Crystal record: Co4PdPtNi6 (P3m1)

This crystal was modelled from Co2PtNi3 (P3m1; itself made from Ni by substitution) by making a 1 + 1 superlattice of Pt and Pd (0001) planes.

Method
We optimised the atoms and lattice with plane-wave PBEsol in VASP, keeping the symmetry. We then ran r2SCAN (Quantum ESPRESSO) on the result. For comparison we relaxed it with the machine-learned potential PET-OMat-S.

Computing times, on virtual CPUs of a shared AMD EPYC server
Method | k-points | One run
PBEsol (VASP) | 14×14×1 | not given
OFR2 (VASP) | 14×14×1 | not given
r2SCAN (Quantum ESPRESSO) | 14×14×1 | 5 min on 16 CPUs
PET-OMat-S | n/a | under 1 s on 1 CPU
PBEsol+DMFT (w2dynamics) | 18×18×2 | not given
One run is the wall time to compute the 12-atom cell from scratch, at fixed geometry with those k-points, plus any analysis of its bands, orbitals and charges, which differs between methods. DMFT's k-points and times are for primitive cells, which can have fewer atoms, and one run covers its bands and all the iterations of its loop.

The spins were started parallel, and another order may lie lower. The k-mesh alone can make changes of about 3% in the density of states, so its trend here is hardly resolved.

Properties
Formation energy (eV/atom): PBEsol gives 0.066, PET-OMat-S gives 0.056
Spin moment per atom (μB): PBEsol gives 0.95, r2SCAN gives 1.02
Volume per atom (Å³): PBEsol gives 11.35, PET-OMat-S gives 11.80
Bulk modulus (GPa): PET-OMat-S gives 190

It has no band gap in PBEsol, and the states at the Fermi level are mainly Ni d and Co d. Dynamical mean-field theory (PBEsol+DMFT in w2dynamics; U = 7.3 eV and J = 0.88 eV on Co d; U = 8.5 eV and J = 0.93 eV on Ni d; U = 5.1 eV and J = 0.7 eV on Pd d) describes the paramagnet at 600 K. Such results depend on U and J. The paramagnet is a metal whose quasiparticles are damped, so its mass enhancement is rough. It has a mass enhancement of 2.8 and unscreened d moments of up to 1.3 μB.

Stability
At 0 K, PET-OMat-S finds no imaginary vibration at the zone centre. In PBEsol it is unstable against its elements.

Structure
Trigonal, P3m1 (No. 156), with a = 2.541 Å, c = 24.367 Å
Co 1a (0, 0, 0.4991), 1a (0, 0, 0), 1c (2/3, 1/3, 0.1612), 1c (2/3, 1/3, 0.6604)
Ni 1b (1/3, 2/3, 0.0811), 1b (1/3, 2/3, 0.5802), 1b (1/3, 2/3, 0.3390), 1b (1/3, 2/3, 0.8398), 1c (2/3, 1/3, 0.4195), 1c (2/3, 1/3, 0.9203)
Pd 1a (0, 0, 0.2498)
Pt 1a (0, 0, 0.7496)